Relaxed structures: GdInN2

Films of GdInN2 with (11-20) faces were cut to different thicknesses. Each has the bulk's composition, and bare surfaces. Indices refer to the conventional cell of the ordered crystal (R-3m). On the cubic axes of the simpler crystal in which In and Gd aren't told apart, (11-20) is of the type {110}. The in-plane lattice was held at the bulk's, and all atoms relaxed.

GdInN2 (R-3m), spin-polarized, relaxed in r2SCAN (VASP):
{"group": "R-3m", "cell": {"a": 3.457, "c": 16.209}, "sites": [["Gd", "3a", 0, 0, 0], ["In", "3b", 0, 0, 0.5], ["N", "6c", 0, 0, 0.2481]]}

The (11-20) surface of GdInN2 (R-3m), 3.5 Å film, spin-polarized, relaxed in PBE (VASP):
8
Lattice="5.7814 0 0 -2.0984 5.6561 0 0 0 14.7415" pbc="T T F"
Gd -1.049 2.828 6.515
N 0.9 1.295 6.686
N 2.783 4.361 6.686
In 2.891 0 6.893
In 1.842 2.828 7.848
N 3.832 1.533 8.055
N -0.149 4.123 8.055
Gd 0 0 8.227

The (11-20) surface of GdInN2 (R-3m), 3.5 Å film, spin-polarized, relaxed in r2SCAN (VASP):
8
Lattice="5.7585 0.0079 0 -2.0824 5.6129 0 0 0 14.7415" pbc="T T F"
Gd -1.041 2.806 6.517
N 0.918 1.276 6.692
N 2.759 4.345 6.692
In 2.879 0.004 6.901
In 1.838 2.81 7.84
N 3.8 1.539 8.05
N -0.124 4.082 8.05
Gd 0 0 8.225

The (11-20) surface of GdInN2 (R-3m), 5.2 Å film, spin-polarized, relaxed in PBE (VASP):
12
Lattice="5.7814 0 0 -2.0984 5.6561 0 0 0 16.483" pbc="T T F"
Gd -1.049 2.828 6.519
In 2.891 0 6.597
N 1.12 1.339 6.604
N 2.563 4.317 6.604
Gd 0 0 8.242
N 3.98 1.588 8.242
In 1.842 2.828 8.242
N -0.297 4.068 8.242
In 2.891 0 9.886
N 1.12 1.339 9.879
N 2.563 4.317 9.879
Gd -1.049 2.828 9.964

The (11-20) surface of GdInN2 (R-3m), 7.0 Å film, spin-polarized, relaxed in PBE (VASP):
16
Lattice="5.7814 0 0 -2.0984 5.6561 0 0 0 18.2245" pbc="T T F"
Gd -1.049 2.828 6.455
N 0.985 1.341 6.577
N 2.698 4.315 6.577
In 2.891 0 6.736
In 1.842 2.828 7.923
N 3.863 1.527 8.077
N -0.18 4.129 8.077
Gd 0 0 8.191
Gd -1.049 2.828 10.033
N 0.869 1.301 10.148
N 2.814 4.355 10.148
In 2.891 0 10.301
In 1.842 2.828 11.489
N 3.747 1.487 11.647
N -0.064 4.169 11.647
Gd 0 0 11.77
